Relaxed structures: Ba3Zr2TiO9

In Ba3Zr2TiO9, every Zr atom was replaced by Sn or Hf. Each began in the structure of Ba3Zr2TiO9, and the atoms and the lattice relaxed within its symmetry.

Ba3Sn2TiO9 (P4/mmm), unstable to distortion according to a learned potential, relaxed in PBEsol (GPAW):
{"group": "P4/mmm", "cell": {"a": 4.082, "c": 12.206}, "sites": [["Ba", "1a", 0, 0, 0], ["Ba", "2g", 0, 0, 0.3399], ["O", "1c", 0.5, 0.5, 0], ["O", "2e", 0, 0.5, 0.5], ["O", "2h", 0.5, 0.5, 0.3408], ["O", "4i", 0, 0.5, 0.17], ["Sn", "2h", 0.5, 0.5, 0.1698], ["Ti", "1d", 0.5, 0.5, 0.5]]}

Ba3Hf2TiO9 (P4/mmm), unstable to distortion according to a learned potential, relaxed in r2SCAN (VASP):
{"group": "P4/mmm", "cell": {"a": 4.121, "c": 12.286}, "sites": [["Ba", "1a", 0, 0, 0], ["Ba", "2g", 0, 0, 0.3412], ["Hf", "2h", 0.5, 0.5, 0.1698], ["O", "1c", 0.5, 0.5, 0], ["O", "2e", 0, 0.5, 0.5], ["O", "2h", 0.5, 0.5, 0.3415], ["O", "4i", 0, 0.5, 0.1697], ["Ti", "1d", 0.5, 0.5, 0.5]]}

Ba3Hf2TiO9 (P4/mmm), unstable to distortion according to a learned potential, relaxed in PBEsol (GPAW):
{"group": "P4/mmm", "cell": {"a": 4.122, "c": 12.274}, "sites": [["Ba", "1a", 0, 0, 0], ["Ba", "2g", 0, 0, 0.3419], ["Hf", "2h", 0.5, 0.5, 0.1702], ["O", "1c", 0.5, 0.5, 0], ["O", "2e", 0, 0.5, 0.5], ["O", "2h", 0.5, 0.5, 0.3422], ["O", "4i", 0, 0.5, 0.1701], ["Ti", "1d", 0.5, 0.5, 0.5]]}
